Crystal record: Ag2InAsSe4 (Aem2)

This crystal was modelled from Ag2InSbSe4 (I-4) by rearranging the Ag and In atoms into a pattern of space group Aem2, then replacing Sb by As.

Method
We optimised the atoms and lattice with plane-wave HSE06 in VASP, keeping the symmetry. We then ran G0W0@HSE06 (VASP) on the result. For comparison we relaxed it with r2SCAN (VASP).

Computing times, on virtual CPUs of a shared Intel Xeon server
Method | k-points | One run
HSE06 (VASP) | 2×2×2 | 4.9 min on 12 CPUs
r2SCAN (VASP) | 4×4×4 | 3.2 min on 6 CPUs
r2SCANh (VASP) | 2×2×2 | 2.3 min on 16 CPUs
G0W0@HSE06 (VASP) | 2×2×1 | 31 min on 16 CPUs
evGW0@r2SCAN (VASP) | 2×2×1 | 21 min on 16 CPUs
One run is the wall time to compute the 16-atom cell from scratch, at fixed geometry with those k-points, plus any analysis of its bands, orbitals and charges, which differs between methods. Semilocal runs correct the energies, forces and stresses of HSE06 (VASP) for a coarse k-mesh, and a single run's time leaves them out.

The G0W0@HSE06 k-mesh misses a band edge, which was reached by a step of 0.22 eV along the r2SCAN bands. The HSE06 k-mesh is coarse, which can put its gap about 0.05 eV off.

Structure
The crystal is orthorhombic (Aem2). Its primitive cell in POSCAR format:
Ag2InAsSe4
1.0
-2.8941 2.8941 6.4877
2.8941 -2.8941 6.4877
5.9069 5.9069 0
Se Ag In As
8 4 2 2
Direct
0.0943 0.5931 0.947
0.658 0.1569 0.5271
0.13 0.1231 0.2264
0.63 0.6231 0.7736
0.158 0.6569 0.4729
0.5943 0.0931 0.053
0.6243 0.6288 0.2264
0.1243 0.1288 0.7736
0.9725 0.9713 0
0.0135 0.5123 0.2395
0.5135 0.0123 0.7605
0.4725 0.4713 0
0.5277 0.5265 0.5
0.0277 0.0265 0.5
0.4844 0.9832 0.279
0.9844 0.4832 0.721

Properties
Property | Method and value
Band gap (eV) | HSE06 gives 1.82, G0W0@HSE06 gives 2.04, r2SCAN gives 1.35
Formation energy (eV/atom) | HSE06 gives −0.289, r2SCAN gives −0.263
Volume per atom (Å³) | HSE06 gives 27.73, r2SCAN gives 27.39
Harmonic-mean electron mass (m_e) | HSE06 gives 0.546, r2SCAN gives 0.537

The self-consistent evGW0@r2SCAN in the program VASP gives a band gap of 1.88 eV.

Stability
At 0 K, the machine-learned potential PET-MAD-S 1.6 finds it unstable against strain.